Trigonal ErCo9Cd2 from first principles

The starting structure is that of CaMg2Ni9 (R-3m), with Ca replaced by Er, Ni replaced by Co, and Mg replaced by Cd.

Method
VASP relaxed the atoms and the lattice in PBE, with PBE PAW potentials (Co, Cd, Er_3), a 520 eV cutoff, Gaussian smearing of 0.1 eV and 6×6×6 k-points along the computed cell's own vectors. The spins are collinear and spin–orbit coupling is left out, so no moment has an orbital part. An atom's moment is the part within a sphere round it, so the atoms' moments needn't add up to the cell's. In a test, such moments on V to Ni lay typically 0.2 to 0.4 μB from measured ordered moments. In a test, a search of spin orders like the one below ended with antiparallel spins for three in four known antiferromagnets, and with parallel ones for seven in eight ferromagnets.

Computing times, on virtual CPUs of a shared Intel Xeon server
Method | k-points | Work | Runs | Total CPU time
PBE (VASP) | 6×6×6 | 1 cell of 12 atoms, relaxed | 6 | 19 h
A total includes any relaxation, mostly from another method's geometry, and further runs for band edges, spin states, other properties or references, whose cells and meshes can differ.

The 4f electrons of Er are frozen in the core, as in Er³⁺, so no computed moment includes theirs. By Hund's rules the free ion has 9 μB, from spin and orbit together, and a crystal's field can lower that. The PBE formation energy is against the pure elements, each relaxed by the same method, and has no fitted corrections. In a test on known compounds, such values lay typically 0.05 eV per atom from measured enthalpies, and over 0.18 in one case of ten. It doesn't show whether the crystal is stable against other compounds.

Structure
The crystal is trigonal (R-3m). Its 12-atom cell in fractional coordinates:
a, b, c = 4.913, 4.913, 8.376 Å; α, β, γ = 90°, 107.06°, 120°
Co 0.3368 0.4139 0.7508
Co 0.3368 0.9229 0.7508
Co 0.8279 0.4139 0.7508
Co 0.1721 0.5861 0.2492
Co 0.6632 0.5861 0.2492
Co 0.6632 0.0771 0.2492
Co 0 0.5 0.5
Co 0.6725 0.3362 0.0087
Co 0.3275 0.6638 0.9913
Cd 0.2842 0.1421 0.4262
Cd 0.7158 0.8579 0.5738
Er 0 0 0

Spin moments in μB, without the 4f electrons of Er, in the same order of atoms:
PBE: 1.55 1.55 1.55 1.55 1.55 1.55 1.54 1.57 1.57 −0.05 −0.05 −0.35

Results
Property | Method and value
Net spin moment of the 12-atom cell, without the 4f electrons of Er | PBE gives 13.29 μB
Formation energy | PBE gives 0.019 eV/atom
Volume | PBE gives 13.73 Å³ per atom

In PBE the state given has antiparallel spins that don't cancel, and no gap or one of under 0.1 eV. Its spins started with sizes of 2.5 μB on Co. The crystal was first relaxed from a start with parallel spins, and two other patterns of signs were then tried at that geometry. The first state is the one given. The nearest other had antiparallel spins that cancel, and lay 33 meV per atom of Co above it. An order that wasn't tried may lie lower. The relaxation kept the symmetry of the atoms and their starting spins. Any distortions of under 0.02 Å were then averaged out.